Relaxed structures: SnGe2Si2

One point defect at a time was put into SnGe2Si2: Sn vacancy (site 1 of 2); Ge interstitial. The perfect cell has 30 atoms. Its lattice was held, and the atoms relaxed.

A neutral Sn vacancy (site 1 of 2) in SnGe2Si2 (Imm2), 30-atom cell, relaxed in r2SCAN:
29
Lattice="-4.0636 -4.0671 0 8.1272 -4.0671 0 -2.0318 -2.0336 14.4538" pbc="T T T"
Si 0.001 -6.104 1.18
Si 4.064 -6.101 1.174
Si -0.001 -2.03 1.18
Sn 2.04 -6.122 2.752
Sn 6.087 -6.079 2.752
Sn 2.032 -2.034 2.785
Ge 2.032 -4.117 4.383
Ge 6.095 -4.067 4.425
Ge -2.032 -4.017 4.383
Ge -4.039 -4.095 5.829
Ge 0 -4.067 5.799
Ge 4.039 -4.039 5.829
Ge -0.448 -6.065 7.241
Ge 4.064 -6.101 7.21
Ge 0.448 -2.069 7.241
Sn 1.855 -5.899 8.793
Sn -1.855 -2.235 8.793
Si 2.032 -8.134 10.297
Si -2.004 -4.518 10.314
Si 2.004 -3.616 10.314
Ge -0.015 -8.103 11.638
Ge -4.048 -4.098 11.638
Ge 0 -4.067 11.672
Si -4.109 -6.102 13.04
Si 0.046 -6.099 13.04
Si 4.064 -6.101 12.991
Si -2.032 -6.101 14.319
Si 2.05 -6.107 14.338
Si 6.077 -6.094 14.338

A neutral Sn vacancy (site 1 of 2) in SnGe2Si2 (Imm2), 30-atom cell, relaxed in PBEsol:
29
Lattice="-4.059 -4.0604 0 8.118 -4.0604 0 -2.0295 -2.0302 14.3992" pbc="T T T"
Si 0.004 -6.094 1.164
Si 4.059 -6.091 1.158
Si -0.004 -2.027 1.164
Sn 2.041 -6.111 2.747
Sn 6.077 -6.07 2.747
Sn 2.03 -2.03 2.781
Ge 2.019 -4.111 4.4
Ge 6.089 -4.06 4.433
Ge -2.019 -4.01 4.4
Ge -4.032 -4.119 5.848
Ge 4.032 -4.002 5.848
Ge 0 -4.06 5.853
Ge 4.059 -6.091 7.19
Ge -0.516 -6.053 7.323
Ge 0.516 -2.068 7.323
Sn 1.859 -5.865 8.77
Sn -1.859 -2.256 8.77
Si 2.03 -8.121 10.244
Si -2.003 -4.623 10.199
Si 2.003 -3.498 10.199
Ge -0.033 -8.079 11.556
Ge -4.026 -4.102 11.556
Ge 0 -4.06 11.561
Si 4.059 -6.091 12.905
Si -4.11 -6.103 12.961
Si 0.051 -6.079 12.961
Si -2.03 -6.091 14.238
Si 2.054 -6.098 14.264
Si 6.064 -6.083 14.264

A neutral Ge interstitial in SnGe2Si2 (Imm2), 30-atom cell, relaxed in r2SCAN:
31
Lattice="-4.0636 -4.0671 0 8.1272 -4.0671 0 -2.0318 -2.0336 14.4538" pbc="T T T"
Si 4.086 -6.261 1.032
Si -0.022 -5.94 1.032
Si 0 -2.034 1.154
Ge 4.064 -4.067 2.463
Sn 2.032 -6.101 2.686
Sn -2.015 -2.102 2.732
Sn 2.015 -1.965 2.732
Ge 6.158 -4.084 4.415
Ge 1.97 -4.05 4.415
Ge -2.032 -4.067 4.461
Ge 4.064 -4.067 5.802
Ge -4.034 -4.073 5.882
Ge -0.03 -4.062 5.882
Ge -0.01 -6.114 7.22
Ge 4.073 -6.088 7.22
Ge 0 -2.034 7.259
Sn -2.022 -6.11 8.849
Sn 2.032 -6.101 8.821
Sn 6.085 -6.091 8.849
Si 2.009 -8.124 10.386
Si -2.032 -4.067 10.391
Si 2.055 -4.077 10.386
Ge 0 -8.134 11.747
Ge 4.039 -8.132 11.697
Ge 0.024 -4.069 11.697
Si -4.064 -6.101 13.01
Si 0.006 -6.083 13.061
Si 4.058 -6.119 13.061
Si -2.038 -5.987 14.276
Si -2.025 -2.147 14.276
Si 2.032 -6.101 14.365

A neutral Ge interstitial in SnGe2Si2 (Imm2), 30-atom cell, relaxed in PBEsol:
31
Lattice="-4.059 -4.0604 0 8.118 -4.0604 0 -2.0295 -2.0302 14.3992" pbc="T T T"
Si 4.086 -6.242 1.011
Si -0.027 -5.94 1.011
Si 0 -2.03 1.143
Ge 4.059 -4.06 2.511
Sn 2.03 -6.091 2.653
Sn -2.016 -2.106 2.71
Sn 2.016 -1.954 2.71
Ge -2.03 -4.06 4.443
Ge 6.162 -4.077 4.39
Ge 1.956 -4.044 4.39
Ge 4.059 -4.06 5.763
Ge -4.026 -4.066 5.864
Ge -0.033 -4.055 5.864
Ge -0.011 -6.11 7.191
Ge 4.07 -6.071 7.191
Ge 0 -2.03 7.24
Sn -2.017 -6.098 8.825
Sn 2.03 -6.091 8.79
Sn 6.076 -6.083 8.825
Si 2.005 -8.109 10.352
Si -2.03 -4.06 10.365
Si 2.055 -4.072 10.352
Ge 0 -8.121 11.709
Ge 4.032 -8.117 11.659
Ge 0.027 -4.064 11.659
Si -4.059 -6.091 12.961
Si 0.01 -6.075 13.015
Si 4.049 -6.107 13.015
Si -2.036 -5.974 14.211
Si -2.023 -2.146 14.211
Si 2.03 -6.091 14.311
